RuTaO4 (I41md)

This crystal was modelled from TiTaO4 (I41md) by replacing Ti by Ru.

How was it computed?
Our DFT code relaxed the cell in r2SCAN, with our DFT code's soft PAW datasets, plane waves to 500 eV, Gaussian smearing of 0.1 eV. A copy was also relaxed with PBEsol (our DFT code) and the machine-learned potential SevenNet-l3i5.

Computing times, on virtual CPUs of a shared AMD EPYC server
Method | k-points | One run
r2SCAN (our DFT code) | 7×7×7 | 1.9 min on 1 CPU
PBEsol (our DFT code) | 7×7×7 | 76 s on 1 CPU
SCAN (VASP) | 7×7×7 | not given
OFR2 (VASP) | 7×7×7 | not given
N12-SX (VASP) | 4×4×4 | not given
HSE06 (our DFT code) | 7×7×7 | 3.7 min on 16 CPUs
SevenNet-l3i5 | n/a | under 1 s on 1 CPU
PBEsol+DMFT (w2dynamics) | 8×8×8 | not given
One run is the wall time to compute the 12-atom cell from scratch, at fixed geometry with those k-points, plus any analysis of its bands, orbitals and charges, which differs between methods. DMFT's k-points and times are for primitive cells, which can have fewer atoms, and one run covers its bands and all the iterations of its loop.

r2SCAN tends to overstate a metal's moments. r2SCAN often misses the gap of magnetic compounds like this one. Bulk RuTaO4 was computed with parallel spins. At its relaxed geometry under PBEsol, the lower of two antiparallel starts ends within 15 meV per magnetic atom, so the true order is left open. That test may not hold for r2SCAN, which finds much larger moments.

What does the calculation predict?
Property | Method and value
Formation energy (eV/atom) | r2SCAN gives −2.217, SevenNet-l3i5 gives −1.949
Spin moment per atom (μB) | r2SCAN gives 0.17, PBEsol gives 0.11
Volume per atom (Å³) | r2SCAN gives 11.21, SevenNet-l3i5 gives 11.58
Bulk modulus (GPa) | SevenNet-l3i5 gives 239

It has no band gap in r2SCAN, and the states at the Fermi level are mainly Ru d and O p. Dynamical mean-field theory (PBEsol+DMFT in w2dynamics; U = 4.8 eV and J = 0.62 eV on Ru d; a static U of 8 eV on O p) describes the paramagnet at 600 K. Such results depend on U and J, and some true Mott insulators stay metals. The paramagnet is a bad metal, in which d electrons of Ru scatter too strongly to form quasiparticles, so it has no mass enhancement. It has unscreened d moments of up to 0.8 μB.

What is known of its stability?
At 0 K, r2SCAN finds no imaginary vibration at the zone centre.

Where are the atoms?
The crystal is tetragonal (I41md). Its primitive cell in extended XYZ format, in Å:
12
Lattice="-3.3808 3.3808 2.9434 3.3808 -3.3808 2.9434 3.3808 3.3808 -2.9434" pbc="T T T"
O 0 1.36 2.889
O 2.021 0 1.417
O 3.381 2.021 -0.054
O 4.74 0 1.417
O 0 1.418 0.053
O -1.418 3.381 1.525
O 0 5.344 0.053
O 1.418 3.381 1.525
Ru 0 0 4.441
Ru 0 3.381 0.026
Ta 0 0 1.367
Ta 0 3.381 2.839